Rb2HfFBr5 (I4mm)

Rb2HfFBr5 was built from Rb2HfClBr5 (I4mm) by replacing Cl by F.

Method
r2SCAN: meta-GGA DFT (our DFT code), gave the structure
HSE06: hybrid DFT (VASP), at the r2SCAN geometry
PBEsol: plane-wave DFT (our DFT code), relaxed for itself

Computing times, on virtual CPUs of a shared AMD EPYC server
Method | k-points | One run
r2SCAN (our DFT code) | 5×5×5 | 63 s on 1 CPU
PBEsol (our DFT code) | 5×5×5 | 56 s on 1 CPU
MS1 (VASP) | 5×5×5 | not given
r2SCAN+D3(BJ) (our DFT code) | 5×5×5 | 36 s on 1 CPU
HSE06 (VASP) | 3×3×3 | not given
DD-RSH-CAM (our DFT code) | 3×3×3 | 2.4 min on 1 CPU
HSE06+BSE (VASP) | 4×4×4 | not given
One run is the wall time to compute the 9-atom cell from scratch, at fixed geometry with those k-points, plus any analysis of its bands, orbitals and charges, which differs between methods. One run of DD-RSH-CAM (our DFT code) leaves out the run for its permittivity. The time of a method with +BSE in its name includes its semilocal bands and screening, but not the run whose gap it borrows.

A machine-learned potential finds that this structure, once disturbed, distorts and gains at least 8 meV per atom. The formation energy's elemental references include the Br2 molecule.

Properties
Property | Method and value
Band gap (eV) | r2SCAN gives 3.59, HSE06 gives 4.33, PBEsol gives 3.06
Formation energy (eV/atom) | r2SCAN gives −2.264, PBEsol gives −2.044
Volume per atom (Å³) | r2SCAN gives 33.42, PBEsol gives 32.23
Mean electronic permittivity | r2SCAN gives 2.88, PBEsol gives 3.17
Highest TO phonon at Γ (cm⁻¹) | r2SCAN gives 567, PBEsol gives 561

In r2SCAN the gap is nearly direct; the valence edge is mainly Br p; the conduction edge is mainly Hf d. The hybrid DD-RSH-CAM in our DFT code disagrees on the band gap, giving 6.17 eV. Excitons were added by the Bethe-Salpeter equation (HSE06+BSE, in VASP), on PBEsol bands moved rigidly to the gap of HSE06. In tests, such excitons' binding energies lay up to 35% above those of published calculations. The ions are held still. In a polar crystal their screening weakens the real binding, at times severalfold if it is well under 1 eV. The equation's k-mesh and limited bands can put its refractive index 5% off, or 10% near the absorption edge. HSE06's gap is often 1 to 3 eV too narrow in a wide-gap crystal, and about 1 eV in a thin film, which puts the excitons too low by as much, and an index up to 15% too high. In HSE06+BSE, the lowest direct exciton's binding energy is 1.29 eV, the lowest bright exciton's energy is 3.38 eV and the mean refractive index at 589 nm is 1.97. The binding energy counts from the smallest direct gap, and that exciton is dark or weak.

Stability
At 0 K, r2SCAN finds it unstable, with imaginary vibration at the zone centre (down to 27i cm⁻¹).

Structure
The crystal is tetragonal (I4mm). Its primitive cell in POSCAR format:
Rb2HfFBr5
1.0
-3.8167 3.8167 5.1615
3.8167 -3.8167 5.1615
3.8167 3.8167 -5.1615
F Br Rb Hf
1 5 2 1
Direct
0.9444 0.9444 0
0.5025 0.5025 0
0.9987 0.512 0
0.9987 0.9987 0.4866
0.512 0.9987 0
0.512 0.512 0.5134
0.5043 0.0043 0.5
0.0043 0.5043 0.5
0.7574 0.7574 0

Hf has 5 Br at 2.63 and 1 F at 1.93 Å.